Relaxed structures: InTe

In InTe, every In atom was replaced by Ca or La. Each began in the structure of InTe, and the atoms and the lattice relaxed within its symmetry.

InTe (Fm-3m), relaxed in PBEsol (VASP):
{"group": "Fm-3m", "cell": {"a": 6.161}, "sites": [["In", "4a", 0, 0, 0], ["Te", "4b", 0, 0, 0.5]]}

CaTe (Fm-3m), relaxed in AM05 (SIESTA):
{"group": "Fm-3m", "cell": {"a": 6.32}, "sites": [["Ca", "4a", 0, 0, 0], ["Te", "4b", 0, 0, 0.5]]}

LaTe (Fm-3m), relaxed in AM05 (SIESTA):
{"group": "Fm-3m", "cell": {"a": 6.408}, "sites": [["La", "4a", 0, 0, 0], ["Te", "4b", 0, 0, 0.5]]}

LaTe (Fm-3m), held on the lattice of InTe, relaxed in PBEsol (VASP):
{"group": "Fm-3m", "cell": {"a": 6.161}, "sites": [["La", "4a", 0, 0, 0], ["Te", "4b", 0, 0, 0.5]]}

LaTe (Fm-3m), held on the lattice of InTe, relaxed in LDA (GPAW):
{"group": "Fm-3m", "cell": {"a": 6.078}, "sites": [["La", "4a", 0, 0, 0], ["Te", "4b", 0, 0, 0.5]]}

LaTe (Fm-3m), held on the lattice of InTe, relaxed in AM05 (SIESTA):
{"group": "Fm-3m", "cell": {"a": 6.196}, "sites": [["La", "4a", 0, 0, 0], ["Te", "4b", 0, 0, 0.5]]}
